Relaxed structures: WMoCo6

In WMoCo6, every Mo atom was replaced by Nb, Ru or Ta. Each began in the structure of WMoCo6, and the atoms and the lattice relaxed within its symmetry.

WMoCo6 (P-6m2), spin-polarized, relaxed in PBE (Quantum ESPRESSO):
{"group": "P-6m2", "cell": {"a": 5.1, "c": 4.085}, "sites": [["Co", "3j", 0.1707, 0.3415, 0], ["Co", "3k", 0.0101, 0.5051, 0.5], ["Mo", "1b", 0, 0, 0.5], ["W", "1e", "2/3", "1/3", 0]]}

WNbCo6 (P-6m2), spin-polarized, relaxed in PBE (Quantum ESPRESSO):
{"group": "P-6m2", "cell": {"a": 5.13, "c": 4.119}, "sites": [["Co", "3j", 0.1748, 0.3496, 0], ["Co", "3k", 0.0101, 0.5051, 0.5], ["Nb", "1b", 0, 0, 0.5], ["W", "1e", "2/3", "1/3", 0]]}
